Computed properties of Li3IrO4 (Cmmm)

The starting structure is a calculated one, made by putting other elements into a structure from the Materials Project or the Crystallography Open Database and relaxing it with the learned potential PET-OMat.

The geometry is from r2SCAN (our DFT code, 500 eV cutoff) under symmetry constraints. Values from the hybrid HSE06 (our DFT code) and PBEsol (our DFT code) follow a separate relaxation.

Computing times, on virtual CPUs of a shared AMD EPYC server
Method | k-points | One run
r2SCAN (our DFT code) | 8×8×13 | 62 s on 1 CPU
PBEsol (our DFT code) | 8×8×13 | 53 s on 1 CPU
LAK (VASP) | 8×8×13 | not given
OFR2 (VASP) | 8×8×13 | not given
HSE06 (our DFT code) | 3×3×5 | 30 s on 1 CPU
HISS (our DFT code) | 3×3×5 | 37 s on 1 CPU
RPA@r2SCAN (VASP) | n/a | not given
One run is the wall time to compute the 8-atom cell from scratch, at fixed geometry with those k-points, plus any analysis of its bands, orbitals and charges, which differs between methods. Semilocal runs correct the energies, forces and stresses of HSE06 (our DFT code) and HISS (our DFT code) for a coarse k-mesh, and a single run's time leaves them out. The RPA's time for a cell covers about twenty starts of its program, on the primitive cell and several k-meshes, which count as one run.

Spin-orbit coupling is left out of the properties listed below, though the crystal holds Ir. The HSE06 k-mesh is coarse, which can put its gap about 0.05 eV off. Bulk Li3IrO4 was computed with parallel spins. At its relaxed geometry under PBEsol, the lower of two antiparallel starts ends about 40 meV per magnetic atom lower, so the moment, gap and stability given are not the ground state's.

Property | r2SCAN | HSE06 | PBEsol
Band gap (eV) | 0.43 | 1.74 | 0.00
Formation energy (eV/atom) | −1.647 | −1.517 | −1.533
Spin moment per atom (μB) | 0.25 | 0.25 | 0.23
Volume per atom (Å³) | 8.99 | 8.97 | 8.94
Bulk modulus (GPa) | n/a | n/a | 99

In r2SCAN the valence edge is mainly O p and Ir d; the conduction edge is mainly Ir d and O p. The hybrid HISS in our DFT code disagrees on the band gap, giving 2.62 eV. AM05+SOC in the program VASP disagrees on the spin moment per atom, giving 0.01 μB.

At 0 K, r2SCAN finds no imaginary vibration at the zone centre. The RPA's numerical error is about 5 meV per atom in a crystal with a clear gap and 15 in one without (40 in a magnetic metal), or at times three times that, so it doesn't resolve smaller differences. In RPA@r2SCAN (VASP), at the r2SCAN geometry, this crystal's formation energy from the elements is −1.593 eV/atom.

The crystal is orthorhombic (Cmmm). Its primitive cell in fractional coordinates:
a, b, c = 4.95, 4.95, 3.063 Å; α, β, γ = 90°, 90°, 106.62°
Li 0 0 0
Li 0 0.5 0.5
Li 0.5 0 0.5
O 0.2761 0.2761 0.5
O 0.7239 0.7239 0.5
O 0.739 0.261 0
O 0.261 0.739 0
Ir 0.5 0.5 0